WZr3SeTe7 (Pm)

This crystal was built from WMo3SeTe7 (Pm; itself made from MoTe2 by substitution) by replacing Mo by Zr.

VASP relaxed the cell in r2SCAN+rVV10, with PBE PAW potentials (Se, Zr_sv, Te, W_sv), a 500 eV cutoff, Gaussian smearing of 0.1 eV. That geometry also served for LDA (GPAW). A copy was also relaxed with rev-vdW-DF2 (VASP).

Computing times, on virtual CPUs of a shared Intel Xeon server
Method | k-points | One run
r2SCAN+rVV10 (VASP) | 5×9×2 | not given
rev-vdW-DF2 (VASP) | 5×9×2 | not given
LDA (GPAW) | 5×9×2 | 3.9 min on 4 CPUs
One run is the wall time to compute the 12-atom cell from scratch, at fixed geometry with those k-points, plus any analysis of its bands, orbitals and charges, which differs between methods.

A machine-learned potential finds that this structure, once disturbed, distorts and gains at least 17 meV per atom. The density of states is a broadened average over interpolated bands, and can be 20% or more from the value at the Fermi level itself.

data_WZr3SeTe7
_symmetry_space_group_name_H-M 'Pm'
_symmetry_Int_Tables_number 6
_cell_length_a 6.68
_cell_length_b 3.816
_cell_length_c 14.008
_cell_angle_alpha 90
_cell_angle_beta 99.43
_cell_angle_gamma 90
loop_
_atom_site_label
_atom_site_fract_x
_atom_site_fract_y
_atom_site_fract_z
Se1 0.3569 0.5 0.8862
Zr1 0.726 0.5 0.9916
Zr2 0.7522 0 0.5019
Zr3 0.2526 0.5 0.5019
Te1 0.6189 0 0.1293
Te2 0.8874 0 0.8688
Te3 0.1305 0.5 0.117
Te4 0.4661 0 0.6362
Te5 0.538 0.5 0.3682
Te6 0.9666 0.5 0.6352
Te7 0.0386 0 0.3678
W1 0.2662 0 0.996

Formation energy (eV/atom): r2SCAN+rVV10 gives −0.748, rev-vdW-DF2 gives −0.633
Volume per atom (Å³): r2SCAN+rVV10 gives 29.35, rev-vdW-DF2 gives 28.40
Density of states within 0.4 eV of E_F (states/eV per atom): r2SCAN+rVV10 gives 0.48, rev-vdW-DF2 gives 0.56, LDA gives 0.57

It has no band gap in r2SCAN+rVV10, and the states at the Fermi level are mainly W d, Zr d and Te p.